Sn2HgC3N6 (C2/m)

Sn2HgC3N6 was built from CdCN2 (R-3m) by replacing 33.3% of the Cd by Hg in an ordered pattern, then replacing Cd by Sn.

We optimised the atoms and lattice with plane-wave r2SCAN in VASP, keeping the symmetry. We then ran the hybrid DD-r2SCANH (VASP) on the result. For comparison we relaxed it with PBEsol (VASP).

Computing times, on virtual CPUs of a shared Intel Xeon server
Method | k-points | One run
r2SCAN (VASP) | 5×5×5 | not given
r2SCAN (GPAW) | 5×5×5 | 16 min on 8 CPUs
PBEsol (VASP) | 5×5×5 | not given
GLLB-SC (GPAW) | 5×5×5 | 2.7 min on 4 CPUs
mTASK (VASP) | 5×5×5 | not given
DD-r2SCANH (VASP) | 3×3×3 | not given
One run is the wall time to compute the 12-atom cell from scratch, at fixed geometry with those k-points, plus any analysis of its bands, orbitals and charges, which differs between methods. One run of DD-r2SCANH (VASP) leaves out the run for its permittivity.

A machine-learned potential finds that this structure, once disturbed, distorts and gains at least 6 meV per atom. The DD-r2SCANH k-mesh misses a band edge, which was reached by a step of 0.45 eV along the r2SCAN bands. Spin-orbit coupling is left out of the properties listed below, though the crystal holds Hg. The formation energy's elemental references include diamond-cubic C. DD-r2SCANH is a dielectric-dependent global hybrid on r2SCAN, whose share of exact exchange is 1/ε∞. By the cell's electronic permittivity in PBEsol, 1/ε∞ is 19.0%.

Property | r2SCAN | DD-r2SCANH | PBEsol
Band gap (eV) | 1.63 | 2.66 | 1.20
Formation energy (eV/atom) | 0.230 | n/a | 0.233
Volume per atom (Å³) | 17.10 | n/a | 16.20
Harmonic-mean electron mass (m_e) | 0.528 | n/a | 0.548

In r2SCAN the gap is indirect; the valence edge is mainly N p and Sn s; the conduction edge is mainly Sn p and N s. The hybrid HSE06 in the program VASP has no result, as it relaxes the crystal to another structure. The machine-learned potential PET-OMAD-S has no result, as it relaxes the crystal to another structure.

At 0 K, PBEsol finds it unstable, with imaginary vibration at the zone centre (down to 88i cm⁻¹). In r2SCAN it is unstable against its elements.

Monoclinic, C2/m (No. 12), with a = 6.407 Å, b = 13.019 Å, c = 5.547 Å, β = 117.5°
C 2d (0, 1/2, 1/2), 4h (0, 0.2111, 1/2)
N 4i (0.345, 0, 0.265), 8j (0.433, 0.2915, 0.254)
Hg 2a (0, 0, 0)
Sn 4g (0, 0.3272, 0)